Relaxed structures: MgLa2GeO6

In MgLa2GeO6, one Mg atom in 4 was replaced by Mo, Te or Pb. All runs used one cell of 40 atoms, in which the atoms and the lattice relaxed.

Mo substituting for Mg in MgLa2GeO6 (R-3), 1 in 4, spin-polarized, relaxed in HSE06:
{"group": "R-3", "cell": {"a": 11.149, "c": 13.194}, "sites": [["Ge", "3b", 0, 0, 0.5], ["Ge", "9d", 0, 0.5, 0.5], ["La", "6c", 0, 0, 0.2387], ["La", "18f", 0.0108, 0.5024, 0.2534], ["Mg", "9e", 0, 0.5, 0], ["Mo", "3a", 0, 0, 0], ["O", "18f", 0.0021, 0.2166, 0.7609], ["O", "18f", 0.0138, 0.7277, 0.7463], ["O", "18f", 0.0483, 0.8625, 0.9196], ["O", "18f", 0.0587, 0.1601, 0.4194]]}

Mo substituting for Mg in MgLa2GeO6 (R-3), 1 in 4, spin-polarized, relaxed in PBEsol:
{"group": "R-3", "cell": {"a": 11.13, "c": 13.16}, "sites": [["Ge", "3b", 0, 0, 0.5], ["Ge", "9d", 0, 0.5, 0.5], ["La", "6c", 0, 0, 0.2365], ["La", "18f", 0.0117, 0.5028, 0.2534], ["Mg", "9e", 0, 0.5, 0], ["Mo", "3a", 0, 0, 0], ["O", "18f", 0.0014, 0.2171, 0.7606], ["O", "18f", 0.0136, 0.7276, 0.7457], ["O", "18f", 0.0462, 0.8631, 0.9202], ["O", "18f", 0.06, 0.161, 0.4191]]}

Mo substituting for Mg in MgLa2GeO6 (R-3), 1 in 4, spin-polarized, relaxed in r2SCAN:
{"group": "R-3", "cell": {"a": 11.166, "c": 13.231}, "sites": [["Ge", "3b", 0, 0, 0.5], ["Ge", "9d", 0, 0.5, 0.5], ["La", "6c", 0, 0, 0.238], ["La", "18f", 0.0113, 0.5028, 0.253], ["Mg", "9e", 0, 0.5, 0], ["Mo", "3a", 0, 0, 0], ["O", "18f", 0.0014, 0.2182, 0.7612], ["O", "18f", 0.0136, 0.7292, 0.7461], ["O", "18f", 0.0488, 0.8636, 0.9197], ["O", "18f", 0.0612, 0.1604, 0.4193]]}

Mo substituting for Mg in MgLa2GeO6 (R-3), 1 in 4, spin-polarized, relaxed in r2SCAN+rVV10:
{"group": "R-3", "cell": {"a": 11.133, "c": 13.185}, "sites": [["Ge", "3b", 0, 0, 0.5], ["Ge", "9d", 0, 0.5, 0.5], ["La", "6c", 0, 0, 0.2387], ["La", "18f", 0.0113, 0.5028, 0.2529], ["Mg", "9e", 0, 0.5, 0], ["Mo", "3a", 0, 0, 0], ["O", "18f", 0.0009, 0.2185, 0.7612], ["O", "18f", 0.0132, 0.7297, 0.7462], ["O", "18f", 0.0493, 0.864, 0.92], ["O", "18f", 0.062, 0.1604, 0.4191]]}

Te substituting for Mg in MgLa2GeO6 (R-3), 1 in 4, relaxed in HSE06:
{"group": "R-3", "cell": {"a": 11.341, "c": 13.152}, "sites": [["Ge", "3b", 0, 0, 0.5], ["Ge", "9d", 0, 0.5, 0.5], ["La", "6c", 0, 0, 0.2538], ["La", "18f", 0.0106, 0.502, 0.2497], ["Mg", "9e", 0, 0.5, 0], ["O", "18f", 0.0025, 0.7956, 0.2299], ["O", "18f", 0.0079, 0.7278, 0.751], ["O", "18f", 0.0559, 0.8433, 0.9353], ["O", "18f", 0.0572, 0.1574, 0.4181], ["Te", "3a", 0, 0, 0]]}

Te substituting for Mg in MgLa2GeO6 (R-3), 1 in 4, relaxed in PBEsol:
{"group": "R-3", "cell": {"a": 11.326, "c": 13.128}, "sites": [["Ge", "3b", 0, 0, 0.5], ["Ge", "9d", 0, 0.5, 0.5], ["La", "6c", 0, 0, 0.2534], ["La", "18f", 0.0115, 0.502, 0.2498], ["Mg", "9e", 0, 0.5, 0], ["O", "18f", 0.0039, 0.7963, 0.23], ["O", "18f", 0.0077, 0.7274, 0.7503], ["O", "18f", 0.0542, 0.8418, 0.9357], ["O", "18f", 0.0579, 0.1581, 0.4176], ["Te", "3a", 0, 0, 0]]}

Te substituting for Mg in MgLa2GeO6 (R-3), 1 in 4, relaxed in r2SCAN:
{"group": "R-3", "cell": {"a": 11.363, "c": 13.186}, "sites": [["Ge", "3b", 0, 0, 0.5], ["Ge", "9d", 0, 0.5, 0.5], ["La", "6c", 0, 0, 0.2524], ["La", "18f", 0.0118, 0.5024, 0.25], ["Mg", "9e", 0, 0.5, 0], ["O", "18f", 0.0033, 0.7947, 0.2297], ["O", "18f", 0.0084, 0.7295, 0.7501], ["O", "18f", 0.0556, 0.843, 0.9347], ["O", "18f", 0.0602, 0.1578, 0.4181], ["Te", "3a", 0, 0, 0]]}

Te substituting for Mg in MgLa2GeO6 (R-3), 1 in 4, relaxed in r2SCAN+rVV10:
{"group": "R-3", "cell": {"a": 11.328, "c": 13.136}, "sites": [["Ge", "3b", 0, 0, 0.5], ["Ge", "9d", 0, 0.5, 0.5], ["La", "6c", 0, 0, 0.2517], ["La", "18f", 0.0124, 0.5027, 0.2501], ["Mg", "9e", 0, 0.5, 0], ["O", "18f", 0.0037, 0.7942, 0.2298], ["O", "18f", 0.0086, 0.7301, 0.7496], ["O", "18f", 0.0552, 0.8432, 0.9346], ["O", "18f", 0.0614, 0.1581, 0.418], ["Te", "3a", 0, 0, 0]]}

Pb substituting for Mg in MgLa2GeO6 (R-3), 1 in 4, relaxed in HSE06:
{"group": "R-3", "cell": {"a": 11.292, "c": 13.43}, "sites": [["Ge", "3b", 0, 0, 0.5], ["Ge", "9d", 0, 0.5, 0.5], ["La", "6c", 0, 0, 0.254], ["La", "18f", 0.013, 0.5002, 0.254], ["Mg", "9e", 0, 0.5, 0], ["O", "18f", 0.0036, 0.7933, 0.2342], ["O", "18f", 0.0193, 0.7276, 0.7391], ["O", "18f", 0.0438, 0.8452, 0.914], ["O", "18f", 0.0609, 0.1582, 0.4194], ["Pb", "3a", 0, 0, 0]]}

Pb substituting for Mg in MgLa2GeO6 (R-3), 1 in 4, relaxed in PBEsol:
{"group": "R-3", "cell": {"a": 11.287, "c": 13.368}, "sites": [["Ge", "3b", 0, 0, 0.5], ["Ge", "9d", 0, 0.5, 0.5], ["La", "6c", 0, 0, 0.2543], ["La", "18f", 0.0134, 0.4999, 0.2539], ["Mg", "9e", 0, 0.5, 0], ["O", "18f", 0.0053, 0.7949, 0.2332], ["O", "18f", 0.0184, 0.7277, 0.7389], ["O", "18f", 0.0433, 0.8433, 0.9164], ["O", "18f", 0.0614, 0.1587, 0.4187], ["Pb", "3a", 0, 0, 0]]}

Pb substituting for Mg in MgLa2GeO6 (R-3), 1 in 4, relaxed in r2SCAN:
{"group": "R-3", "cell": {"a": 11.306, "c": 13.463}, "sites": [["Ge", "3b", 0, 0, 0.5], ["Ge", "9d", 0, 0.5, 0.5], ["La", "6c", 0, 0, 0.2528], ["La", "18f", 0.0134, 0.5004, 0.2535], ["Mg", "9e", 0, 0.5, 0], ["O", "18f", 0.0042, 0.7921, 0.2342], ["O", "18f", 0.0191, 0.7286, 0.7389], ["O", "18f", 0.044, 0.8462, 0.9134], ["O", "18f", 0.063, 0.1586, 0.4194], ["Pb", "3a", 0, 0, 0]]}

Pb substituting for Mg in MgLa2GeO6 (R-3), 1 in 4, relaxed in r2SCAN+rVV10:
{"group": "R-3", "cell": {"a": 11.274, "c": 13.407}, "sites": [["Ge", "3b", 0, 0, 0.5], ["Ge", "9d", 0, 0.5, 0.5], ["La", "6c", 0, 0, 0.2527], ["La", "18f", 0.0133, 0.5004, 0.2531], ["Mg", "9e", 0, 0.5, 0], ["O", "18f", 0.0049, 0.792, 0.2339], ["O", "18f", 0.0184, 0.729, 0.7392], ["O", "18f", 0.0446, 0.8465, 0.9141], ["O", "18f", 0.0636, 0.1587, 0.4192], ["Pb", "3a", 0, 0, 0]]}
